Computed properties of Zn3STe2 (P1)

This crystal was modelled from Hg3STe2 (C2; itself made from HgTe by substitution) by rearranging the S and Te atoms into a pattern of space group P1, then replacing Hg by Zn.

Structure relaxed by PBEsol in the program VASP. Also run on that structure: the hybrid HSE06 (VASP). Relaxed separately: the machine-learned potential PET-OMat-S.

Computing times, on virtual CPUs of a shared Intel Xeon server
Method | k-points | One run
PBEsol (VASP) | 8×5×3 | 3.5 min on 4 CPUs
OFR2 (VASP) | 8×5×3 | 3.9 min on 6 CPUs
r2SCAN (VASP) | 8×5×3 | 5.2 min on 16 CPUs
HSE06 (VASP) | 4×3×2 | 15 min on 16 CPUs
PET-OMat-S | n/a | under 1 s on 1 CPU
One run is the wall time to compute the 12-atom cell from scratch, at fixed geometry with those k-points, plus any analysis of its bands, orbitals and charges, which differs between methods.

Spin-orbit coupling is left out of the properties listed below, though the crystal holds Te. The formation energy's elemental references include the S8 molecule.

The crystal is triclinic (P1). Its primitive cell in POSCAR format:
Zn3STe2
1.0
0.0254 4.1306 0.0049
-7.0496 0.1496 0.0987
3.6231 -2.1324 9.1798
S Te Zn
2 4 6
Direct
0.2766 0.7601 0.5055
0.1706 0.1538 0.8287
0.7688 0.2433 0.5067
0.6959 0.6766 0.8272
0.3636 0.8213 0.1632
0.8469 0.3435 0.1702
0.9574 0.8974 0.3395
0.4294 0.4452 0.3513
0.0462 0.4741 0.9808
0.477 0.0145 0.9951
0.5789 0.075 0.6814
0.1136 0.5951 0.6502

At 0 K, PET-OMat-S finds no imaginary vibration in a supercell of 24 atoms.

Method | Band gap (eV) | Formation energy (eV/atom) | Volume per atom (Å³) | Bulk modulus (GPa)
PBEsol | 0.46 | −0.358 | 22.41 | n/a
HSE06 | 1.38 | n/a | n/a | n/a
PET-OMat-S | n/a | −0.397 | 23.68 | 51

In PBEsol the gap is nearly direct; the valence edge is mainly Te p; the conduction edge is mainly Zn s and Te s.